Computed properties of WTi2VO8 (C222)

The starting structure is that of TiO2 (I4_1/amd), with 1/4 of the Ti replaced by W and 1/4 of the Ti replaced by V in one ordered arrangement.

How was it computed?
The geometry is from PBEsol (VASP, 520 eV cutoff) under symmetry constraints. Single-point runs followed with SCAN (VASP). Values from the machine-learned potential SevenNet-0 follow a separate relaxation.

Computing times, on virtual CPUs of a shared server
Method | k-points | One run
PBEsol (VASP) | 7×7×6 | 4.1 min on 4 CPUs
SCAN (VASP) | 7×7×6 | 4 min on 12 CPUs
SevenNet-0 | n/a | under 1 s on 1 CPU
One run is the wall time to compute the 12-atom cell from scratch, at fixed geometry with those k-points, plus any analysis of its bands, orbitals and charges, which differs between methods.

A machine-learned potential finds that this structure, once disturbed, distorts and gains at least 5 meV per atom. The density of states is a broadened average over interpolated bands, and can be 20% or more from the value at the Fermi level itself. PBEsol often misses the gap of magnetic compounds like this one. The spins were started parallel, and another order may lie lower.

Where are the atoms?
{"space_group": "C222 (No. 21)", "abc_angstrom": [5.467, 9.126, 5.47], "angles": [90, 90, 90], "sites": [["O", "8l", 0.252, 0.03, 0.2529], ["O", "4g", 0, 0.2198, 0], ["O", "4h", 0, 0.2881, 0.5], ["Ti", "4k", 0.25, 0.25, 0.2312], ["V", "2a", 0, 0, 0], ["W", "2c", 0, 0.5, 0.5]]}

What does the calculation predict?
Property | Method and value
Formation energy (eV/atom) | PBEsol gives −2.649
Spin moment per atom (μB) | PBEsol gives 0.20, SCAN gives 0.23
Volume per atom (Å³) | PBEsol gives 11.37, SevenNet-0 gives 12.29
Bulk modulus (GPa) | SevenNet-0 gives 156
Density of states within 0.4 eV of E_F (states/eV per atom) | PBEsol gives 0.48, SCAN gives 0.34

It has no band gap in PBEsol, and the states at the Fermi level are mainly V d and Ti d.

What is known of its stability?
At 0 K, SevenNet-0 finds no imaginary vibration in a supercell of 24 atoms.